Crystal record: Sc2YN3 (Pmmn)

This crystal was modelled from Sc2AlN3 (Pmmn; itself made from ScN by substitution) by replacing Al by Y.

We optimised the atoms and lattice with plane-wave PBEsol in VASP, keeping the symmetry. We then ran the hybrid HSE06 (VASP) on the result. For comparison we relaxed it with the machine-learned potential PET-OMAD-S.

Computing times, on virtual CPUs of a shared Intel Xeon server
Method | k-points | One run
PBEsol (VASP) | 8×6×3 | 4.4 min on 1 CPU
r2SCAN (VASP) | 8×6×3 | 3.6 min on 2 CPUs
LMBJ (VASP) | 8×6×3 | 39 min on 1 CPU
B1WC (VASP) | 5×3×2 | 6.6 min on 16 CPUs
HSE06 (VASP) | 5×4×2 | 19 min on 16 CPUs
PET-OMAD-S | n/a | under 1 s on 1 CPU
One run is the wall time to compute the 12-atom cell from scratch, at fixed geometry with those k-points, plus any analysis of its bands, orbitals and charges, which differs between methods. Semilocal runs correct the energies, forces and stresses of HSE06 (VASP) for a coarse k-mesh, and a single run's time leaves them out.

The thermal expansion is from quasi-harmonic theory to first order, for the perfect crystal. Against 74 measured crystals, r2SCAN's mean coefficient was typically 10% off, and one time in ten 30% or more. PBEsol's was no worse, at 9% and 21%. The phonons were computed in supercells, with k-meshes of their own. The learned potential's expansion is only a rough guide: typically 10% off PBEsol's, and at times a third or more. The HSE06 k-mesh is coarse, which can put its gap about 0.1 eV off.

The crystal is orthorhombic (Pmmn). Its primitive cell in extended XYZ format, in Å:
12
Lattice="3.2449 0 0 0 4.6291 0 0 0 9.778" pbc="T T T"
N 0 2.315 8.984
N 1.622 0 0.794
N 0 2.315 2.318
N 1.622 0 3.962
N 0 2.315 5.816
N 1.622 0 7.46
Y 1.622 2.315 4.015
Y 0 0 5.763
Sc 0 0 9.006
Sc 1.622 2.315 0.772
Sc 0 0 2.351
Sc 1.622 2.315 7.427

Band gap (eV): PBEsol gives 0.00, HSE06 gives 0.91
Formation energy (eV/atom): PBEsol gives −1.973, PET-OMAD-S gives −1.979
Volume per atom (Å³): PBEsol gives 12.24, PET-OMAD-S gives 12.20
Mean linear thermal expansion coefficient at 300 K (10⁻⁶/K): PBEsol gives 8.61, PET-OMAD-S gives 8.84

It has no band gap in PBEsol.

At 0 K, PBEsol finds no imaginary vibration at the zone centre.